Crystal record: NaSrTa2O6 (Cmmm)

This crystal was built from NaSrNb2O6 (Cmmm) by replacing Nb by Ta.

How was it computed?
VASP relaxed the cell in r2SCAN, with PBE PAW potentials (O, Na_pv, Sr_sv, Ta_pv), a 520 eV cutoff, Gaussian smearing of 0.1 eV. A copy was also relaxed with LDA (VASP) and the machine-learned potential MACE-MPA-0.

Computing times, on virtual CPUs of a shared server
Method | k-points | One run
r2SCAN (VASP) | 5×5×7 | not given
r2SCAN (GPAW) | 5×5×7 | 21 min on 8 CPUs
LDA (VASP) | 5×5×7 | not given
MACE-MPA-0 | n/a | under 1 s on 1 CPU
One run is the wall time to compute the 10-atom cell from scratch, at fixed geometry with those k-points, plus any analysis of its bands, orbitals and charges, which differs between methods.

The density of states is a broadened average over interpolated bands, and can be 20% or more from the value at the Fermi level itself.

Where are the atoms?
data_NaSrTa2O6
_symmetry_space_group_name_H-M 'Cmmm'
_symmetry_Int_Tables_number 65
_cell_length_a 7.935
_cell_length_b 7.952
_cell_length_c 4.013
_cell_angle_alpha 90
_cell_angle_beta 90
_cell_angle_gamma 90
loop_
_atom_site_label
_atom_site_fract_x
_atom_site_fract_y
_atom_site_fract_z
O1 0 0.2167 0
O2 0.2752 0 0
O3 0.25 0.25 0.5
Na1 0 0.5 0.5
Sr1 0 0 0.5
Ta1 0.25 0.25 0

What is known of its stability?
At 0 K, MACE-MPA-0 finds it unstable, with imaginary vibration in a supercell of 80 atoms (down to 83i cm⁻¹).

What does the calculation predict?
Property | r2SCAN | LDA | MACE-MPA-0
Formation energy (eV/atom) | −3.066 | −3.177 | −2.941
Volume per atom (Å³) | 12.66 | 12.27 | 13.00
Bulk modulus (GPa) | n/a | n/a | 160
Density of states at E_F (states/eV per atom) | 0.18 | 0.17 | n/a

It has no band gap in r2SCAN, and the states at the Fermi level are mainly Ta d.